Computed properties of Ni2AsCl (P-6m2)

This crystal was built from Cr2AsCl (P-6m2; itself made from MnTe by substitution) by replacing Cr by Ni.

We optimised the atoms and lattice with plane-wave PBEsol in VASP, keeping the symmetry. For comparison we relaxed it with the machine-learned potential PET-OMat-S.

Computing times, on virtual CPUs of a shared Intel Xeon server
Method | k-points | One run
PBEsol (VASP) | 13×13×6 | 30 s on 1 CPU
r2SCAN (VASP) | 13×13×6 | 3.2 min on 1 CPU
HSEsol (VASP) | 7×7×4 | 2.6 min on 12 CPUs
PET-OMat-S | n/a | under 1 s on 1 CPU
One run is the wall time to compute the 4-atom cell from scratch, at fixed geometry with those k-points, plus any analysis of its bands, orbitals and charges, which differs between methods.

A machine-learned potential finds that this structure, once disturbed, distorts and gains at least 98 meV per atom. The properties listed below are for a state with no moment on Ni. The Fermi velocity is from interpolated bands, which at times puts it 10 to 20% too low. The density of states is a broadened average over interpolated bands, and can be 20% or more from the value at the Fermi level itself.

The crystal is hexagonal (P-6m2). Its primitive cell in POSCAR format:
Ni2AsCl
1.0
3.4564 0 0
-1.7282 2.9933 0
0 0 5.6893
Cl Ni As
1 2 1
Direct
0.3333 0.6667 0.5
0.6667 0.3333 0.7795
0.6667 0.3333 0.2205
0 0 0

Property | PBEsol | PET-OMat-S
Formation energy (eV/atom) | −0.187 | −0.210
Volume per atom (Å³) | 14.72 | 15.52
Density of states at E_F (states/eV per atom) | 0.67 | n/a
Mean Fermi velocity (10⁵ m/s) | 3.1 | n/a

It has no band gap in PBEsol, and the states at the Fermi level are mainly Ni d.

At 0 K, PET-OMat-S finds it unstable, with imaginary vibration at the zone centre (down to 60i cm⁻¹).